Relaxed structures: TiGeSi

Films of TiGeSi with (010) faces were cut to different thicknesses. Each has the bulk's composition, and bare surfaces. Indices refer to the conventional cell of the ordered crystal (Fdd2). The in-plane lattice was held at the bulk's, and all atoms relaxed.

The (010) surface of TiGeSi (Fdd2), 4.3 Å film, relaxed in PBEsol:
6
Lattice="4.8377 -0.0004 0 -2.3805 4.2115 0 0 0 15.1539" pbc="T T F"
Ge 4.237 0.514 6.245
Si 1.83 1.551 6.623
Ti -0.577 3.199 6.706
Ti 1.842 3.199 8.448
Si -0.589 1.551 8.531
Ge 1.818 0.514 8.909

The (010) surface of TiGeSi (Fdd2), 8.6 Å film, relaxed in PBEsol:
12
Lattice="4.8377 -0.0004 0 -2.3805 4.2115 0 0 0 19.4617" pbc="T T F"
Ge 4.205 0.42 6.384
Si 1.85 1.69 6.526
Ti -0.572 3.151 6.538
Si -0.591 1.715 8.621
Ti 1.861 3.175 8.612
Ge 1.809 0.377 8.669
Ti 3.051 1.069 10.849
Ge 0.619 2.482 10.792
Si -1.781 3.82 10.841
Ti 0.618 1.046 12.923
Si 0.66 3.795 12.936
Ge 3.015 2.526 13.077
